Relaxed structures: Pb2SeTe

The Se and Te atoms of Pb2SeTe were arranged in different patterns on the sites that they share. All patterns used one cell of 12 atoms with 6 of these sites, and the atoms and the lattice relaxed.

Pb2SeTe (C2/m), C2/m order, relaxed in PBEsol (VASP):
{"group": "C2/m", "cell": {"a": 23.048, "b": 4.438, "c": 7.672, "beta": 109.35}, "sites": [["Pb", "4i", 0.0817, 0.5, 0.922], ["Pb", "4i", 0.0851, 0, 0.413], ["Pb", "4i", 0.2446, 0.5, 0.7717], ["Se", "2a", 0, 0, 0], ["Se", "4i", 0.161, 0, 0.8304], ["Te", "2d", 0, 0.5, 0.5], ["Te", "4i", 0.173, 0.5, 0.3372]]}

Pb2SeTe (C2/m), R-3m order, relaxed in PBEsol (VASP):
{"group": "C2/m", "cell": {"a": 7.682, "b": 4.435, "c": 7.678, "beta": 109.48}, "sites": [["Pb", "4i", 0.2444, 0.5, 0.2334], ["Se", "2a", 0, 0, 0], ["Te", "2d", 0, 0.5, 0.5]]}

Pb2SeTe (Cm), relaxed in PBEsol (VASP):
{"group": "Cm", "cell": {"a": 23.032, "b": 4.436, "c": 7.682, "beta": 109.46}, "sites": [["Pb", "2a", 0.0778, 0.5, 0.9221], ["Pb", "2a", 0.0816, 0, 0.404], ["Pb", "2a", 0.2557, 0.5, 0.7622], ["Pb", "2a", 0.259, 0, 0.2527], ["Pb", "2a", 0.4115, 0.5, 0.5886], ["Pb", "2a", 0.4147, 0, 0.0711], ["Se", "2a", 0.3322, 0, 0.667], ["Se", "2a", 0.3376, 0.5, 0.1692], ["Se", "2a", 0.4961, 0.5, 0.9956], ["Te", "2a", 0.1652, 0, 0.8331], ["Te", "2a", 0.1716, 0.5, 0.337], ["Te", "2a", 0.4969, 0, 0.4972]]}
